Computed properties of TiCo4Cu3 (I4/mmm)

This crystal was derived from TiRu4Al3 (I4/mmm) by replacing Ru by Cu, then replacing Cu by Co, then replacing Al by Cu.

Method
The DFT code relaxed the cell in PBEsol, with the DFT code's soft PAW datasets, plane waves to 420 eV, Gaussian smearing of 0.1 eV. A copy was also relaxed with the machine-learned potential PET-OMat-S.

Computing times, on virtual CPUs of a shared AMD EPYC server
Method | k-points | One run
PBEsol | 10×10×10 | 89 s on 1 CPU
r2SCAN | 10×10×10 | 91 s on 1 CPU
PET-OMat-S | n/a | under 1 s on 1 CPU
PBEsol+DMFT (w2dynamics) | 10×10×10 | not given
One run is the wall time to compute the 8-atom cell from scratch, at fixed geometry with those k-points, plus any analysis of its bands, orbitals and charges, which differs between methods. DMFT's k-points and times are for primitive cells, which can have fewer atoms, and one run covers its bands and all the iterations of its loop.

The cell's proportions changed by 41% as it relaxed. The density of states is a broadened average over interpolated bands, and can be 20% or more from the value at the Fermi level itself. Bulk TiCo4Cu3 was computed with parallel spins. At its relaxed geometry under PBEsol, one antiparallel start ends about 15 meV per magnetic atom higher, and no other order was tried.

Structure
The crystal is tetragonal (I4/mmm). Its primitive cell in fractional coordinates:
a, b, c = 3.556, 3.556, 7.546 Å; α, β, γ = 103.63°, 103.63°, 90°
Cu 0.5 0.5 0
Cu 0.7483 0.7483 0.4967
Cu 0.2517 0.2517 0.5033
Ti 0 0 0
Co 0.8737 0.3737 0.7475
Co 0.1263 0.6263 0.2525
Co 0.3737 0.8737 0.7475
Co 0.6263 0.1263 0.2525

Properties
Property | PBEsol | PET-OMat-S
Formation energy (eV/atom) | 0.026 | 0.020
Spin moment per atom (μB) | 0.58 | n/a
Volume per atom (Å³) | 11.25 | 11.69
Bulk modulus (GPa) | 192 | 163
Density of states at E_F (states/eV per atom) | 1.15 | n/a
Shear modulus (GPa) | 78 | 67
Debye temperature from elasticity (K) | 443 | 415
Highest phonon at Γ (cm⁻¹) | 301 | 291

It has no band gap in PBEsol, and the states at the Fermi level are mainly Co d. Dynamical mean-field theory (PBEsol+DMFT in w2dynamics; U = 7.3 eV and J = 0.88 eV on Co d; U = 3.7 eV and J = 0.57 eV on Ti d) describes the paramagnet at 600 K. Such results depend on U and J. The paramagnet is a Fermi liquid. It has a mass enhancement of 2.2 and unscreened d moments of up to 0.7 μB.

Stability
At 0 K, PBEsol finds no imaginary vibration at the zone centre. In PBEsol it is unstable against its elements.